Relaxed structures: Y2S3

In Y2S3, every Y atom was replaced by In or La. Each began in the structure of Y2S3, and the atoms and the lattice relaxed within its symmetry.

Y2S3 (P-3m1), relaxed in r2SCAN (our DFT code):
{"group": "P-3m1", "cell": {"a": 4.335, "c": 7.223}, "sites": [["S", "1a", 0, 0, 0], ["S", "2d", "1/3", "2/3", 0.6413], ["Y", "2d", "1/3", "2/3", 0.2405]]}

Y2S3 (P-3m1), relaxed in LDA (GPAW):
{"group": "P-3m1", "cell": {"a": 4.259, "c": 6.962}, "sites": [["S", "1a", 0, 0, 0], ["S", "2d", "1/3", "2/3", 0.6395], ["Y", "2d", "1/3", "2/3", 0.2379]]}

In2S3 (P-3m1), unstable to distortion according to a learned potential, relaxed in r2SCAN (our DFT code):
{"group": "P-3m1", "cell": {"a": 3.815, "c": 9.365}, "sites": [["In", "2d", "1/3", "2/3", 0.1907], ["S", "1a", 0, 0, 0], ["S", "2d", "1/3", "2/3", 0.6795]]}

In2S3 (P-3m1), unstable to distortion according to a learned potential, relaxed in PBEsol (our DFT code):
{"group": "P-3m1", "cell": {"a": 3.789, "c": 9.236}, "sites": [["In", "2d", "1/3", "2/3", 0.1915], ["S", "1a", 0, 0, 0], ["S", "2d", "1/3", "2/3", 0.6753]]}

In2S3 (P-3m1), unstable to distortion according to a learned potential, relaxed in LDA (GPAW):
{"group": "P-3m1", "cell": {"a": 3.757, "c": 8.808}, "sites": [["In", "2d", "1/3", "2/3", 0.1986], ["S", "1a", 0, 0, 0], ["S", "2d", "1/3", "2/3", 0.6628]]}

In2S3 (P-3m1), held on the lattice of Y2S3, relaxed in r2SCAN (our DFT code):
{"group": "P-3m1", "cell": {"a": 4.335, "c": 7.223}, "sites": [["In", "2d", "1/3", "2/3", 0.2315], ["S", "1a", 0, 0, 0], ["S", "2d", "1/3", "2/3", 0.6557]]}

In2S3 (P-3m1), held on the lattice of Y2S3, relaxed in PBEsol (our DFT code):
{"group": "P-3m1", "cell": {"a": 4.3, "c": 7.043}, "sites": [["In", "2d", "1/3", "2/3", 0.2316], ["S", "1a", 0, 0, 0], ["S", "2d", "1/3", "2/3", 0.6515]]}

In2S3 (P-3m1), held on the lattice of Y2S3, relaxed in LDA (GPAW):
{"group": "P-3m1", "cell": {"a": 4.26, "c": 6.962}, "sites": [["In", "2d", "1/3", "2/3", 0.231], ["S", "1a", 0, 0, 0], ["S", "2d", "1/3", "2/3", 0.6506]]}
